Relaxed structures: HgO

The crystal structure of HgO was changed from rocksalt to I4/mmm, wurtzite or zinc blende. The composition was held, and the atoms and the lattice relaxed within each structure's symmetry.

HgO (Fm-3m), started as rocksalt, unstable to distortion according to a learned potential, relaxed in PBEsol (GPAW):
{"group": "Fm-3m", "cell": {"a": 4.845}, "sites": [["Hg", "4a", 0, 0, 0], ["O", "4b", 0, 0, 0.5]]}

HgO (Fm-3m), started as rocksalt, unstable to distortion according to a learned potential, relaxed in LDA (VASP):
{"group": "Fm-3m", "cell": {"a": 4.801}, "sites": [["Hg", "4a", 0, 0, 0], ["O", "4b", 0, 0, 0.5]]}

HgO (Fm-3m), started as rocksalt, unstable to distortion according to a learned potential, relaxed in MS-PBEl (VASP):
{"group": "Fm-3m", "cell": {"a": 4.907}, "sites": [["Hg", "4a", 0, 0, 0], ["O", "4b", 0, 0, 0.5]]}

HgO (P63mc), relaxed in PBEsol (GPAW):
{"group": "P6_3mc", "cell": {"a": 3.827, "c": 5.409}, "sites": [["Hg", "2b", "1/3", "2/3", 0.9655], ["O", "2b", "1/3", "2/3", 0.4105]]}

HgO (P63mc), relaxed in MS-PBEl (VASP):
{"group": "P6_3mc", "cell": {"a": 3.812, "c": 5.8}, "sites": [["Hg", "2b", "1/3", "2/3", 0.9794], ["O", "2b", "1/3", "2/3", 0.3966]]}

HgO (F-43m), relaxed in PBEsol (GPAW):
{"group": "F-43m", "cell": {"a": 5.215}, "sites": [["Hg", "4a", 0, 0, 0], ["O", "4d", 0.25, 0.25, 0.75]]}

HgO (F-43m), relaxed in LDA (VASP):
{"group": "F-43m", "cell": {"a": 5.158}, "sites": [["Hg", "4a", 0, 0, 0], ["O", "4d", 0.25, 0.25, 0.75]]}

HgO (F-43m), relaxed in r2SCAN (VASP):
{"group": "F-43m", "cell": {"a": 5.239}, "sites": [["Hg", "4a", 0, 0, 0], ["O", "4d", 0.25, 0.25, 0.75]]}

HgO (F-43m), relaxed in MS-PBEl (VASP):
{"group": "F-43m", "cell": {"a": 5.282}, "sites": [["Hg", "4a", 0, 0, 0], ["O", "4d", 0.25, 0.25, 0.75]]}
